Relaxed structures: Nb9AsO25

A uniaxial stress strained Nb9AsO25 along [110]. Positive strain is tensile. Indices refer to the conventional cell of the ordered crystal (P4/n). The atoms and the rest of the lattice relaxed, so that the only stress is the imposed one.

Nb9AsO25 (P4/n), relaxed in HSE06:
{"group": "P4/n", "origin": 2, "cell": {"a": 15.692, "c": 3.814}, "sites": [["As", "2a", 0.25, 0.75, 0], ["Nb", "2c", 0.25, 0.25, 0.7068], ["Nb", "8g", 0.0321, 0.3569, 0.7512], ["Nb", "8g", 0.0758, 0.8657, 0.2581], ["O", "2c", 0.25, 0.25, 0.2397], ["O", "8g", 0.0009, 0.6381, 0.7493], ["O", "8g", 0.0299, 0.7626, 0.2522], ["O", "8g", 0.0328, 0.0743, 0.7566], ["O", "8g", 0.0919, 0.8972, 0.7476], ["O", "8g", 0.1338, 0.3014, 0.7461], ["O", "8g", 0.1771, 0.6968, 0.7646]]}

Nb9AsO25 (P4/n), relaxed in PBEsol:
{"group": "P4/n", "origin": 2, "cell": {"a": 15.698, "c": 3.824}, "sites": [["As", "2a", 0.25, 0.75, 0], ["Nb", "2c", 0.25, 0.25, 0.7138], ["Nb", "8g", 0.031, 0.3562, 0.7519], ["Nb", "8g", 0.0761, 0.8663, 0.2595], ["O", "2c", 0.25, 0.25, 0.239], ["O", "8g", 0.0015, 0.6376, 0.7484], ["O", "8g", 0.0306, 0.7615, 0.2514], ["O", "8g", 0.0323, 0.0741, 0.7573], ["O", "8g", 0.0922, 0.8971, 0.749], ["O", "8g", 0.1337, 0.3012, 0.7472], ["O", "8g", 0.1754, 0.6979, 0.7612]]}

Nb9AsO25 (P4/n), relaxed in r2SCAN:
{"group": "P4/n", "origin": 2, "cell": {"a": 15.733, "c": 3.829}, "sites": [["As", "2a", 0.25, 0.75, 0], ["Nb", "2c", 0.25, 0.25, 0.7103], ["Nb", "8g", 0.0317, 0.3569, 0.752], ["Nb", "8g", 0.0764, 0.8654, 0.2593], ["O", "2c", 0.25, 0.25, 0.2391], ["O", "8g", 0.0011, 0.6377, 0.7486], ["O", "8g", 0.0308, 0.7614, 0.2519], ["O", "8g", 0.0321, 0.0743, 0.7567], ["O", "8g", 0.0923, 0.8967, 0.7486], ["O", "8g", 0.1337, 0.3013, 0.7471], ["O", "8g", 0.1761, 0.6983, 0.7632]]}

Nb9AsO25 (P4/n), relaxed in r2SCAN+rVV10:
{"group": "P4/n", "origin": 2, "cell": {"a": 15.686, "c": 3.823}, "sites": [["As", "2a", 0.25, 0.75, 0], ["Nb", "2c", 0.25, 0.25, 0.7108], ["Nb", "8g", 0.0315, 0.357, 0.7531], ["Nb", "8g", 0.0769, 0.8653, 0.2603], ["O", "2c", 0.25, 0.25, 0.2384], ["O", "8g", 0.0013, 0.6375, 0.7478], ["O", "8g", 0.0317, 0.0744, 0.7567], ["O", "8g", 0.0318, 0.7607, 0.2515], ["O", "8g", 0.0926, 0.8964, 0.7498], ["O", "8g", 0.1333, 0.3006, 0.7476], ["O", "8g", 0.1748, 0.6997, 0.762]]}

Nb9AsO25 (P4/n), -3% uniaxial strain along [110], relaxed in HSE06:
{"group": "P2/c", "cell": {"a": 15.335, "b": 3.848, "c": 21.528, "beta": 133.27}, "sites": [["As", "2e", 0, 0.0109, 0.75], ["Nb", "2f", 0.5, 0.2974, 0.75], ["Nb", "4g", 0.057, 0.2687, 0.4228], ["Nb", "4g", 0.1751, 0.2419, 0.6439], ["Nb", "4g", 0.2893, 0.2619, 0.8673], ["Nb", "4g", 0.388, 0.2435, 0.5305], ["O", "2f", 0.5, 0.2423, 0.25], ["O", "4g", 0.0104, 0.2487, 0.9067], ["O", "4g", 0.0264, 0.2335, 0.2002], ["O", "4g", 0.1055, 0.2407, 0.5318], ["O", "4g", 0.125, 0.2393, 0.8257], ["O", "4g", 0.1379, 0.2551, 0.1378], ["O", "4g", 0.206, 0.2582, 0.4668], ["O", "4g", 0.2308, 0.2512, 0.7625], ["O", "4g", 0.3052, 0.2492, 0.3966], ["O", "4g", 0.3323, 0.2491, 0.6993], ["O", "4g", 0.3609, 0.2523, 0.9994], ["O", "4g", 0.4317, 0.2463, 0.6325], ["O", "4g", 0.458, 0.2456, 0.9261]]}

Nb9AsO25 (P4/n), -3% uniaxial strain along [110], relaxed in PBEsol:
{"group": "P2/c", "cell": {"a": 15.334, "b": 3.859, "c": 21.533, "beta": 133.24}, "sites": [["As", "2e", 0, 0.0131, 0.75], ["Nb", "2f", 0.5, 0.2939, 0.75], ["Nb", "4g", 0.0559, 0.271, 0.422], ["Nb", "4g", 0.1742, 0.2406, 0.644], ["Nb", "4g", 0.2895, 0.2638, 0.8677], ["Nb", "4g", 0.3863, 0.2419, 0.5294], ["O", "2f", 0.5, 0.2401, 0.25], ["O", "4g", 0.0103, 0.2465, 0.9062], ["O", "4g", 0.0297, 0.2357, 0.2019], ["O", "4g", 0.104, 0.2395, 0.5308], ["O", "4g", 0.1255, 0.2431, 0.8277], ["O", "4g", 0.137, 0.2569, 0.1373], ["O", "4g", 0.2064, 0.2574, 0.4662], ["O", "4g", 0.2285, 0.2498, 0.7613], ["O", "4g", 0.3047, 0.2473, 0.3961], ["O", "4g", 0.3324, 0.2484, 0.6994], ["O", "4g", 0.3606, 0.2538, 0.9991], ["O", "4g", 0.4316, 0.245, 0.6325], ["O", "4g", 0.4577, 0.2453, 0.9265]]}

Nb9AsO25 (P4/n), -3% uniaxial strain along [110], relaxed in r2SCAN:
{"group": "P2/c", "cell": {"a": 15.374, "b": 3.863, "c": 21.586, "beta": 133.27}, "sites": [["As", "2e", 0, 0.0114, 0.75], ["Nb", "2f", 0.5, 0.2949, 0.75], ["Nb", "4g", 0.0567, 0.2706, 0.4221], ["Nb", "4g", 0.1745, 0.2395, 0.6436], ["Nb", "4g", 0.2885, 0.2638, 0.8669], ["Nb", "4g", 0.3876, 0.2418, 0.5302], ["O", "2f", 0.5, 0.2417, 0.25], ["O", "4g", 0.0106, 0.2472, 0.9062], ["O", "4g", 0.0289, 0.2345, 0.2019], ["O", "4g", 0.1044, 0.241, 0.5309], ["O", "4g", 0.1244, 0.2407, 0.8267], ["O", "4g", 0.1374, 0.2562, 0.1373], ["O", "4g", 0.2064, 0.2579, 0.4662], ["O", "4g", 0.2285, 0.2516, 0.7613], ["O", "4g", 0.3043, 0.2479, 0.3959], ["O", "4g", 0.3325, 0.2474, 0.6995], ["O", "4g", 0.361, 0.2534, 0.9994], ["O", "4g", 0.4316, 0.2447, 0.6325], ["O", "4g", 0.4573, 0.2456, 0.9261]]}

Nb9AsO25 (P4/n), -3% uniaxial strain along [110], relaxed in r2SCAN+rVV10:
{"group": "P2/c", "cell": {"a": 15.328, "b": 3.856, "c": 21.521, "beta": 133.25}, "sites": [["As", "2e", 0, 0.0115, 0.75], ["Nb", "2f", 0.5, 0.2943, 0.75], ["Nb", "4g", 0.0563, 0.2719, 0.4215], ["Nb", "4g", 0.1743, 0.2377, 0.6435], ["Nb", "4g", 0.2878, 0.265, 0.8667], ["Nb", "4g", 0.3875, 0.2408, 0.53], ["O", "2f", 0.5, 0.2414, 0.25], ["O", "4g", 0.0105, 0.2455, 0.9059], ["O", "4g", 0.0312, 0.2358, 0.2032], ["O", "4g", 0.1043, 0.2412, 0.5305], ["O", "4g", 0.1241, 0.2417, 0.8278], ["O", "4g", 0.1371, 0.2574, 0.1371], ["O", "4g", 0.2061, 0.2578, 0.4653], ["O", "4g", 0.2262, 0.2517, 0.7604], ["O", "4g", 0.304, 0.2465, 0.3957], ["O", "4g", 0.3331, 0.2459, 0.7007], ["O", "4g", 0.3611, 0.2544, 0.9993], ["O", "4g", 0.4297, 0.2434, 0.6319], ["O", "4g", 0.4566, 0.2458, 0.9255]]}

Nb9AsO25 (P4/n), -1.5% uniaxial strain along [110], relaxed in HSE06:
{"group": "P2/c", "cell": {"a": 15.514, "b": 3.831, "c": 21.861, "beta": 134.15}, "sites": [["As", "2e", 0, 0.0051, 0.75], ["Nb", "2f", 0.5, 0.2961, 0.75], ["Nb", "4g", 0.0578, 0.2624, 0.4236], ["Nb", "4g", 0.1752, 0.2465, 0.6437], ["Nb", "4g", 0.2896, 0.2595, 0.8666], ["Nb", "4g", 0.3884, 0.2467, 0.5313], ["O", "2f", 0.5, 0.2402, 0.25], ["O", "4g", 0.0107, 0.251, 0.9075], ["O", "4g", 0.023, 0.2347, 0.1985], ["O", "4g", 0.1067, 0.2421, 0.5325], ["O", "4g", 0.1256, 0.2372, 0.8243], ["O", "4g", 0.1374, 0.2524, 0.138], ["O", "4g", 0.2066, 0.2549, 0.4683], ["O", "4g", 0.2317, 0.2516, 0.7626], ["O", "4g", 0.3052, 0.2511, 0.397], ["O", "4g", 0.3324, 0.2524, 0.6991], ["O", "4g", 0.3611, 0.2513, 0.9992], ["O", "4g", 0.4332, 0.251, 0.6331], ["O", "4g", 0.4582, 0.2444, 0.9258]]}

Nb9AsO25 (P4/n), -1.5% uniaxial strain along [110], relaxed in PBEsol:
{"group": "P2/c", "cell": {"a": 15.517, "b": 3.841, "c": 21.865, "beta": 134.13}, "sites": [["As", "2e", 0, 0.0062, 0.75], ["Nb", "2f", 0.5, 0.292, 0.75], ["Nb", "4g", 0.0568, 0.2644, 0.4231], ["Nb", "4g", 0.1746, 0.2466, 0.6441], ["Nb", "4g", 0.2898, 0.2611, 0.8671], ["Nb", "4g", 0.3868, 0.2457, 0.5302], ["O", "2f", 0.5, 0.2381, 0.25], ["O", "4g", 0.0106, 0.2493, 0.907], ["O", "4g", 0.0261, 0.2375, 0.1999], ["O", "4g", 0.1053, 0.2408, 0.5317], ["O", "4g", 0.1261, 0.2408, 0.8261], ["O", "4g", 0.1366, 0.2537, 0.1376], ["O", "4g", 0.2071, 0.2543, 0.4677], ["O", "4g", 0.2298, 0.2498, 0.7614], ["O", "4g", 0.3047, 0.2495, 0.3967], ["O", "4g", 0.3325, 0.2522, 0.6992], ["O", "4g", 0.3608, 0.2524, 0.9988], ["O", "4g", 0.4332, 0.25, 0.6331], ["O", "4g", 0.4579, 0.2439, 0.9262]]}

Nb9AsO25 (P4/n), -1.5% uniaxial strain along [110], relaxed in r2SCAN:
{"group": "P2/c", "cell": {"a": 15.555, "b": 3.845, "c": 21.919, "beta": 134.15}, "sites": [["As", "2e", 0, 0.0054, 0.75], ["Nb", "2f", 0.5, 0.2931, 0.75], ["Nb", "4g", 0.0575, 0.2639, 0.423], ["Nb", "4g", 0.1747, 0.2464, 0.6435], ["Nb", "4g", 0.2888, 0.2609, 0.8663], ["Nb", "4g", 0.3881, 0.2454, 0.531], ["O", "2f", 0.5, 0.2396, 0.25], ["O", "4g", 0.0109, 0.25, 0.907], ["O", "4g", 0.0255, 0.2358, 0.2], ["O", "4g", 0.1056, 0.2418, 0.5316], ["O", "4g", 0.125, 0.2388, 0.8253], ["O", "4g", 0.1369, 0.2531, 0.1376], ["O", "4g", 0.207, 0.2547, 0.4676], ["O", "4g", 0.2297, 0.2511, 0.7615], ["O", "4g", 0.3043, 0.25, 0.3964], ["O", "4g", 0.3325, 0.2516, 0.6991], ["O", "4g", 0.3612, 0.2521, 0.9991], ["O", "4g", 0.4333, 0.2495, 0.6331], ["O", "4g", 0.4575, 0.2444, 0.9259]]}

Nb9AsO25 (P4/n), -1.5% uniaxial strain along [110], relaxed in r2SCAN+rVV10:
{"group": "P2/c", "cell": {"a": 15.507, "b": 3.839, "c": 21.853, "beta": 134.14}, "sites": [["As", "2e", 0, 0.0054, 0.75], ["Nb", "2f", 0.5, 0.2924, 0.75], ["Nb", "4g", 0.0571, 0.265, 0.4224], ["Nb", "4g", 0.1744, 0.2433, 0.6434], ["Nb", "4g", 0.2881, 0.2621, 0.8661], ["Nb", "4g", 0.388, 0.2444, 0.5307], ["O", "2f", 0.5, 0.2394, 0.25], ["O", "4g", 0.0108, 0.2485, 0.9067], ["O", "4g", 0.0279, 0.2371, 0.2014], ["O", "4g", 0.1053, 0.2422, 0.5312], ["O", "4g", 0.1248, 0.2398, 0.8264], ["O", "4g", 0.1366, 0.2542, 0.1373], ["O", "4g", 0.2068, 0.2546, 0.4668], ["O", "4g", 0.2279, 0.2515, 0.7607], ["O", "4g", 0.3039, 0.2487, 0.3961], ["O", "4g", 0.3328, 0.2497, 0.6999], ["O", "4g", 0.3612, 0.253, 0.999], ["O", "4g", 0.4321, 0.2485, 0.6327], ["O", "4g", 0.457, 0.2445, 0.9257]]}

Nb9AsO25 (P4/n), +1.5% uniaxial strain along [110], relaxed in HSE06:
{"group": "P2/c", "cell": {"a": 15.71, "b": 3.797, "c": 22.135, "beta": 134.19}, "sites": [["As", "2e", 0, 0.0042, 0.25], ["Nb", "2f", 0.5, 0.2884, 0.25], ["Nb", "4g", 0.0606, 0.2568, 0.9253], ["Nb", "4g", 0.1766, 0.2505, 0.1435], ["Nb", "4g", 0.2898, 0.2546, 0.3655], ["Nb", "4g", 0.3906, 0.25, 0.0329], ["O", "2f", 0.5, 0.2404, 0.75], ["O", "4g", 0.0111, 0.2535, 0.4084], ["O", "4g", 0.0167, 0.2343, 0.6951], ["O", "4g", 0.1086, 0.2429, 0.0337], ["O", "4g", 0.1261, 0.2357, 0.3213], ["O", "4g", 0.1375, 0.2502, 0.6383], ["O", "4g", 0.2079, 0.2532, 0.9705], ["O", "4g", 0.2353, 0.2505, 0.2637], ["O", "4g", 0.3063, 0.2534, 0.8976], ["O", "4g", 0.3322, 0.2552, 0.1979], ["O", "4g", 0.361, 0.2494, 0.4989], ["O", "4g", 0.4358, 0.2538, 0.1341], ["O", "4g", 0.4586, 0.2447, 0.4254]]}

Nb9AsO25 (P4/n), +1.5% uniaxial strain along [110], relaxed in PBEsol:
{"group": "P2/c", "cell": {"a": 15.706, "b": 3.807, "c": 22.134, "beta": 134.17}, "sites": [["As", "2e", 0, 0.0052, 0.25], ["Nb", "2f", 0.5, 0.2817, 0.25], ["Nb", "4g", 0.0597, 0.2581, 0.925], ["Nb", "4g", 0.1759, 0.2501, 0.1441], ["Nb", "4g", 0.2905, 0.2557, 0.3662], ["Nb", "4g", 0.3884, 0.25, 0.0316], ["O", "2f", 0.5, 0.2393, 0.75], ["O", "4g", 0.0106, 0.2523, 0.4078], ["O", "4g", 0.0192, 0.2374, 0.6961], ["O", "4g", 0.1075, 0.2419, 0.033], ["O", "4g", 0.1268, 0.2392, 0.323], ["O", "4g", 0.136, 0.251, 0.6377], ["O", "4g", 0.2088, 0.2524, 0.9701], ["O", "4g", 0.2334, 0.2492, 0.2623], ["O", "4g", 0.306, 0.2524, 0.8976], ["O", "4g", 0.3322, 0.255, 0.198], ["O", "4g", 0.3606, 0.2501, 0.4982], ["O", "4g", 0.4354, 0.2537, 0.134], ["O", "4g", 0.4583, 0.2439, 0.4256]]}

Nb9AsO25 (P4/n), +1.5% uniaxial strain along [110], relaxed in r2SCAN:
{"group": "P2/c", "cell": {"a": 15.748, "b": 3.811, "c": 22.189, "beta": 134.18}, "sites": [["As", "2e", 0, 0.0044, 0.25], ["Nb", "2f", 0.5, 0.2831, 0.25], ["Nb", "4g", 0.0603, 0.2578, 0.9248], ["Nb", "4g", 0.1761, 0.2498, 0.1434], ["Nb", "4g", 0.2892, 0.2555, 0.3653], ["Nb", "4g", 0.3901, 0.2498, 0.0324], ["O", "2f", 0.5, 0.2404, 0.75], ["O", "4g", 0.011, 0.2527, 0.4078], ["O", "4g", 0.0191, 0.2357, 0.6965], ["O", "4g", 0.1075, 0.2427, 0.0328], ["O", "4g", 0.1257, 0.2372, 0.3224], ["O", "4g", 0.1367, 0.2507, 0.6378], ["O", "4g", 0.2085, 0.253, 0.9699], ["O", "4g", 0.2331, 0.25, 0.2624], ["O", "4g", 0.3054, 0.2528, 0.8971], ["O", "4g", 0.3322, 0.2543, 0.1979], ["O", "4g", 0.3611, 0.2498, 0.4987], ["O", "4g", 0.4356, 0.2532, 0.134], ["O", "4g", 0.4578, 0.2445, 0.4254]]}

Nb9AsO25 (P4/n), +1.5% uniaxial strain along [110], relaxed in r2SCAN+rVV10:
{"group": "P2/c", "cell": {"a": 15.696, "b": 3.806, "c": 22.118, "beta": 134.16}, "sites": [["As", "2e", 0, 0.0048, 0.25], ["Nb", "2f", 0.5, 0.2824, 0.25], ["Nb", "4g", 0.0598, 0.2586, 0.9242], ["Nb", "4g", 0.1756, 0.2492, 0.1433], ["Nb", "4g", 0.2888, 0.2562, 0.3652], ["Nb", "4g", 0.3896, 0.2489, 0.0321], ["O", "2f", 0.5, 0.24, 0.75], ["O", "4g", 0.0108, 0.2518, 0.4074], ["O", "4g", 0.0216, 0.2368, 0.6979], ["O", "4g", 0.107, 0.2426, 0.0324], ["O", "4g", 0.1256, 0.2384, 0.3236], ["O", "4g", 0.1361, 0.2513, 0.6375], ["O", "4g", 0.2084, 0.2528, 0.9691], ["O", "4g", 0.2314, 0.2498, 0.2616], ["O", "4g", 0.305, 0.2519, 0.897], ["O", "4g", 0.3324, 0.2539, 0.1984], ["O", "4g", 0.361, 0.2504, 0.4984], ["O", "4g", 0.4347, 0.2525, 0.1337], ["O", "4g", 0.4574, 0.2445, 0.4253]]}

Nb9AsO25 (P4/n), +3% uniaxial strain along [110], relaxed in HSE06:
{"group": "P2/c", "cell": {"a": 15.74, "b": 3.781, "c": 22.084, "beta": 133.44}, "sites": [["As", "2e", 0, 0.0071, 0.25], ["Nb", "2f", 0.5, 0.2831, 0.25], ["Nb", "4g", 0.063, 0.2556, 0.9265], ["Nb", "4g", 0.1782, 0.2516, 0.144], ["Nb", "4g", 0.2892, 0.252, 0.3652], ["Nb", "4g", 0.3929, 0.251, 0.0339], ["O", "2f", 0.5, 0.2411, 0.75], ["O", "4g", 0.0118, 0.2545, 0.4089], ["O", "4g", 0.014, 0.2336, 0.6936], ["O", "4g", 0.1101, 0.2426, 0.0346], ["O", "4g", 0.126, 0.2353, 0.3198], ["O", "4g", 0.1387, 0.2499, 0.6391], ["O", "4g", 0.2085, 0.2538, 0.9709], ["O", "4g", 0.2378, 0.2491, 0.2648], ["O", "4g", 0.307, 0.2542, 0.898], ["O", "4g", 0.3323, 0.2559, 0.1973], ["O", "4g", 0.3613, 0.2485, 0.499], ["O", "4g", 0.4367, 0.2539, 0.1345], ["O", "4g", 0.4583, 0.2454, 0.4252]]}

Nb9AsO25 (P4/n), +3% uniaxial strain along [110], relaxed in PBEsol:
{"group": "P2/c", "cell": {"a": 15.722, "b": 3.791, "c": 22.071, "beta": 133.36}, "sites": [["As", "2e", 0, 0.009, 0.25], ["Nb", "2f", 0.5, 0.2748, 0.25], ["Nb", "4g", 0.062, 0.257, 0.9263], ["Nb", "4g", 0.1773, 0.2514, 0.1445], ["Nb", "4g", 0.2903, 0.253, 0.3659], ["Nb", "4g", 0.3902, 0.251, 0.0325], ["O", "2f", 0.5, 0.2407, 0.75], ["O", "4g", 0.011, 0.2533, 0.4083], ["O", "4g", 0.0162, 0.2366, 0.6945], ["O", "4g", 0.1089, 0.2414, 0.0338], ["O", "4g", 0.1269, 0.2388, 0.3215], ["O", "4g", 0.1366, 0.2505, 0.6381], ["O", "4g", 0.2096, 0.2534, 0.9707], ["O", "4g", 0.236, 0.2477, 0.2633], ["O", "4g", 0.3069, 0.2534, 0.8981], ["O", "4g", 0.3322, 0.2558, 0.1974], ["O", "4g", 0.3606, 0.2489, 0.4981], ["O", "4g", 0.436, 0.2539, 0.1343], ["O", "4g", 0.4582, 0.2449, 0.4253]]}

Nb9AsO25 (P4/n), +3% uniaxial strain along [110], relaxed in r2SCAN:
{"group": "P2/c", "cell": {"a": 15.772, "b": 3.794, "c": 22.132, "beta": 133.4}, "sites": [["As", "2e", 0, 0.0076, 0.25], ["Nb", "2f", 0.5, 0.2759, 0.25], ["Nb", "4g", 0.0626, 0.2566, 0.926], ["Nb", "4g", 0.1775, 0.251, 0.1439], ["Nb", "4g", 0.2888, 0.2527, 0.365], ["Nb", "4g", 0.3921, 0.2508, 0.0333], ["O", "2f", 0.5, 0.2417, 0.75], ["O", "4g", 0.0115, 0.2537, 0.4082], ["O", "4g", 0.0164, 0.235, 0.695], ["O", "4g", 0.1089, 0.2423, 0.0337], ["O", "4g", 0.1256, 0.2368, 0.3209], ["O", "4g", 0.1375, 0.2504, 0.6383], ["O", "4g", 0.2092, 0.2537, 0.9704], ["O", "4g", 0.2355, 0.2485, 0.2633], ["O", "4g", 0.3063, 0.2537, 0.8976], ["O", "4g", 0.3322, 0.255, 0.1973], ["O", "4g", 0.3613, 0.2488, 0.4987], ["O", "4g", 0.4363, 0.2534, 0.1344], ["O", "4g", 0.4576, 0.2453, 0.4251]]}

Nb9AsO25 (P4/n), +3% uniaxial strain along [110], relaxed in r2SCAN+rVV10:
{"group": "P2/c", "cell": {"a": 15.713, "b": 3.79, "c": 22.057, "beta": 133.36}, "sites": [["As", "2e", 0, 0.0082, 0.25], ["Nb", "2f", 0.5, 0.2748, 0.25], ["Nb", "4g", 0.0621, 0.2573, 0.9255], ["Nb", "4g", 0.177, 0.2505, 0.1437], ["Nb", "4g", 0.2886, 0.2533, 0.365], ["Nb", "4g", 0.3915, 0.2503, 0.0329], ["O", "2f", 0.5, 0.2416, 0.75], ["O", "4g", 0.0111, 0.2529, 0.4077], ["O", "4g", 0.0187, 0.2361, 0.6962], ["O", "4g", 0.1081, 0.2421, 0.0331], ["O", "4g", 0.1256, 0.2381, 0.3221], ["O", "4g", 0.1366, 0.2508, 0.6379], ["O", "4g", 0.2091, 0.2535, 0.9697], ["O", "4g", 0.234, 0.2482, 0.2626], ["O", "4g", 0.3059, 0.253, 0.8974], ["O", "4g", 0.3322, 0.2547, 0.1976], ["O", "4g", 0.361, 0.2492, 0.4983], ["O", "4g", 0.4356, 0.253, 0.1341], ["O", "4g", 0.4573, 0.2453, 0.4251]]}

Nb9AsO25 (P4/n), +3% uniaxial strain along [110], other dimensions held, relaxed in HSE06:
{"group": "P2/c", "cell": {"a": 15.932, "b": 3.814, "c": 22.196, "beta": 134.15}, "sites": [["As", "2e", 0, 0.0088, 0.75], ["Nb", "2f", 0.5, 0.2887, 0.25], ["Nb", "4g", 0.0627, 0.2581, 0.1364], ["Nb", "4g", 0.1786, 0.2533, 0.0345], ["Nb", "4g", 0.2894, 0.2516, 0.9236], ["Nb", "4g", 0.3936, 0.2515, 0.3598], ["O", "2f", 0.5, 0.2422, 0.75], ["O", "4g", 0.012, 0.2556, 0.6032], ["O", "4g", 0.0133, 0.2305, 0.3196], ["O", "4g", 0.1092, 0.2416, 0.0748], ["O", "4g", 0.1267, 0.2343, 0.8068], ["O", "4g", 0.1405, 0.2498, 0.5007], ["O", "4g", 0.2078, 0.2563, 0.2364], ["O", "4g", 0.2377, 0.2488, 0.9724], ["O", "4g", 0.3073, 0.2551, 0.4091], ["O", "4g", 0.3323, 0.258, 0.1349], ["O", "4g", 0.3621, 0.2476, 0.8627], ["O", "4g", 0.437, 0.2544, 0.3026], ["O", "4g", 0.4588, 0.246, 0.0336]]}

Nb9AsO25 (P4/n), +3% uniaxial strain along [110], other dimensions held, relaxed in PBEsol:
{"group": "P2/c", "cell": {"a": 15.935, "b": 3.824, "c": 22.2, "beta": 134.15}, "sites": [["As", "2e", 0, 0.0121, 0.75], ["Nb", "2f", 0.5, 0.2831, 0.25], ["Nb", "4g", 0.0618, 0.2595, 0.1358], ["Nb", "4g", 0.1778, 0.2531, 0.0331], ["Nb", "4g", 0.2913, 0.2521, 0.9246], ["Nb", "4g", 0.3903, 0.2513, 0.3582], ["O", "2f", 0.5, 0.2395, 0.75], ["O", "4g", 0.0113, 0.2545, 0.603], ["O", "4g", 0.0148, 0.2328, 0.3205], ["O", "4g", 0.1081, 0.2399, 0.0745], ["O", "4g", 0.128, 0.2383, 0.8067], ["O", "4g", 0.1382, 0.2504, 0.4994], ["O", "4g", 0.2091, 0.2559, 0.2377], ["O", "4g", 0.2363, 0.2469, 0.9724], ["O", "4g", 0.3074, 0.2544, 0.4092], ["O", "4g", 0.3322, 0.2584, 0.1348], ["O", "4g", 0.3613, 0.248, 0.8627], ["O", "4g", 0.4366, 0.2544, 0.3022], ["O", "4g", 0.4589, 0.2455, 0.0334]]}

Nb9AsO25 (P4/n), +3% uniaxial strain along [110], other dimensions held, relaxed in r2SCAN:
{"group": "P2/c", "cell": {"a": 15.974, "b": 3.828, "c": 22.255, "beta": 134.15}, "sites": [["As", "2e", 0, 0.0098, 0.75], ["Nb", "2f", 0.5, 0.2871, 0.25], ["Nb", "4g", 0.0624, 0.2589, 0.1366], ["Nb", "4g", 0.1779, 0.2527, 0.0339], ["Nb", "4g", 0.2893, 0.2523, 0.9236], ["Nb", "4g", 0.3925, 0.2509, 0.3594], ["O", "2f", 0.5, 0.2401, 0.75], ["O", "4g", 0.0118, 0.2549, 0.6036], ["O", "4g", 0.0152, 0.2318, 0.3203], ["O", "4g", 0.108, 0.2411, 0.0745], ["O", "4g", 0.1265, 0.2361, 0.8057], ["O", "4g", 0.1392, 0.2502, 0.5001], ["O", "4g", 0.2085, 0.2559, 0.2376], ["O", "4g", 0.2356, 0.2482, 0.9717], ["O", "4g", 0.3066, 0.2545, 0.4089], ["O", "4g", 0.3322, 0.2578, 0.1349], ["O", "4g", 0.362, 0.2481, 0.8629], ["O", "4g", 0.4369, 0.2536, 0.3024], ["O", "4g", 0.4582, 0.2458, 0.033]]}

Nb9AsO25 (P4/n), +3% uniaxial strain along [110], other dimensions held, relaxed in r2SCAN+rVV10:
{"group": "P2/c", "cell": {"a": 15.926, "b": 3.823, "c": 22.188, "beta": 134.15}, "sites": [["As", "2e", 0, 0.0106, 0.75], ["Nb", "2f", 0.5, 0.2849, 0.25], ["Nb", "4g", 0.0619, 0.2593, 0.1365], ["Nb", "4g", 0.1774, 0.252, 0.0335], ["Nb", "4g", 0.2893, 0.2528, 0.9236], ["Nb", "4g", 0.3918, 0.2506, 0.3591], ["O", "2f", 0.5, 0.2401, 0.75], ["O", "4g", 0.0114, 0.254, 0.6036], ["O", "4g", 0.0172, 0.2328, 0.3212], ["O", "4g", 0.1072, 0.2409, 0.0743], ["O", "4g", 0.1266, 0.2376, 0.8047], ["O", "4g", 0.1382, 0.2506, 0.4996], ["O", "4g", 0.2087, 0.2555, 0.2382], ["O", "4g", 0.2343, 0.2478, 0.9711], ["O", "4g", 0.3062, 0.2538, 0.4087], ["O", "4g", 0.3321, 0.2573, 0.1347], ["O", "4g", 0.3617, 0.2485, 0.8629], ["O", "4g", 0.4364, 0.2531, 0.3021], ["O", "4g", 0.458, 0.2458, 0.0328]]}
